Relaxed structures: NbSiC2

Films of NbSiC2 with (11-20) faces were cut to different thicknesses. Each has the bulk's composition, and bare surfaces. Indices refer to the conventional cell of the ordered crystal (P3m1). The in-plane lattice was held at the bulk's, and all atoms relaxed.

NbSiC2 (P3m1), relaxed in PBE:
{"group": "P3m1", "cell": {"a": 3.219, "c": 11.019}, "sites": [["C", "1a", 0, 0, 0.7519], ["C", "1b", "1/3", "2/3", 0.5257], ["C", "1b", "1/3", "2/3", 0.9779], ["C", "1c", "2/3", "1/3", 0.2508], ["Nb", "1b", "1/3", "2/3", 0.1767], ["Nb", "1c", "2/3", "1/3", 0.4405], ["Si", "1a", 0, 0, 0.9285], ["Si", "1b", "1/3", "2/3", 0.6999]]}

The (11-20) surface of NbSiC2 (P3m1), 4.8 Å film, relaxed in PBE:
24
Lattice="11.0192 0 0 0 5.5755 0 0 0 16.219" pbc="T T F"
C 5.265 0.734 6.419
C 8.342 4.717 6.384
Nb 9.043 1.006 6.51
C 2.643 2.733 6.605
C 0.003 0.995 6.675
Nb 6.292 4.63 6.734
Si 3.535 1.156 6.813
Si 0.889 2.596 6.796
Si 0.782 0.015 8.109
Nb 6.065 1.685 8.109
C 8.155 2.038 8.109
C 5.108 3.48 8.109
Si 3.257 3.728 8.109
C 0.21 3.788 8.109
Nb 9.061 3.897 8.109
C 2.709 5.567 8.109
Si 3.535 1.156 9.406
Si 0.889 2.596 9.423
C 0.003 0.995 9.544
Nb 6.292 4.63 9.485
C 2.643 2.733 9.614
Nb 9.043 1.006 9.709
C 5.265 0.734 9.8
C 8.342 4.717 9.835

The (11-20) surface of NbSiC2 (P3m1), 6.4 Å film, relaxed in PBE:
32
Lattice="11.0192 0 0 0 5.5755 0 0 0 17.8285" pbc="T T F"
Nb 9.042 0.957 6.435
C 8.31 4.673 6.385
C 5.287 0.821 6.469
Nb 6.223 4.656 6.618
C 0.001 1.001 6.703
C 2.638 2.69 6.701
Si 3.547 1.131 6.857
Si 0.88 2.579 6.917
C 8.22 2.003 7.995
C 5.173 3.543 7.979
Si 0.797 0.012 8.074
Si 3.313 3.741 8.083
C 0.209 3.781 8.147
Nb 9.041 3.871 8.111
C 2.726 5.57 8.094
Nb 6.175 1.716 8.179
Nb 6.175 4.504 9.65
C 0.209 0.993 9.681
Si 3.313 0.953 9.746
Nb 9.041 1.083 9.718
C 2.726 2.782 9.735
C 5.173 0.755 9.85
Si 0.797 2.799 9.755
C 8.22 4.791 9.834
Si 0.88 5.367 10.912
Si 3.547 3.919 10.972
C 0.001 3.789 11.125
C 2.638 5.477 11.127
Nb 6.223 1.868 11.21
C 8.31 1.885 11.443
C 5.287 3.609 11.36
Nb 9.042 3.745 11.394

The (11-20) surface of NbSiC2 (P3m1), 8.0 Å film, relaxed in PBE:
40
Lattice="11.0192 0 0 0 5.5755 0 0 0 19.438" pbc="T T F"
C 8.231 4.656 6.314
C 5.255 0.859 6.405
Nb 9.055 0.931 6.438
Nb 6.186 4.662 6.538
C 0.017 0.987 6.726
C 2.649 2.713 6.722
Si 3.528 1.145 6.881
Si 0.888 2.574 6.929
C 8.24 1.925 8.026
Nb 9.029 3.819 8.007
Si 0.787 0.009 8.133
Nb 6.167 1.721 8.057
C 5.256 3.609 8.054
Si 3.342 3.735 8.131
C 2.727 5.558 8.133
C 0.195 3.773 8.165
C 5.201 0.879 9.719
C 0.249 0.952 9.719
Si 3.318 0.961 9.719
Nb 9.068 1.003 9.719
Si 0.806 2.803 9.719
C 2.751 2.83 9.719
Nb 6.173 4.614 9.719
C 8.282 4.681 9.719
Si 0.787 0.009 11.305
Si 3.342 3.735 11.307
C 0.195 3.773 11.273
C 2.727 5.558 11.305
Nb 6.167 1.721 11.381
C 8.24 1.925 11.412
C 5.256 3.609 11.384
Nb 9.029 3.819 11.431
Si 0.888 2.574 12.509
Si 3.528 1.145 12.557
C 0.017 0.987 12.712
C 2.649 2.713 12.716
Nb 6.186 4.662 12.9
C 5.255 0.859 13.033
Nb 9.055 0.931 13
C 8.231 4.656 13.124
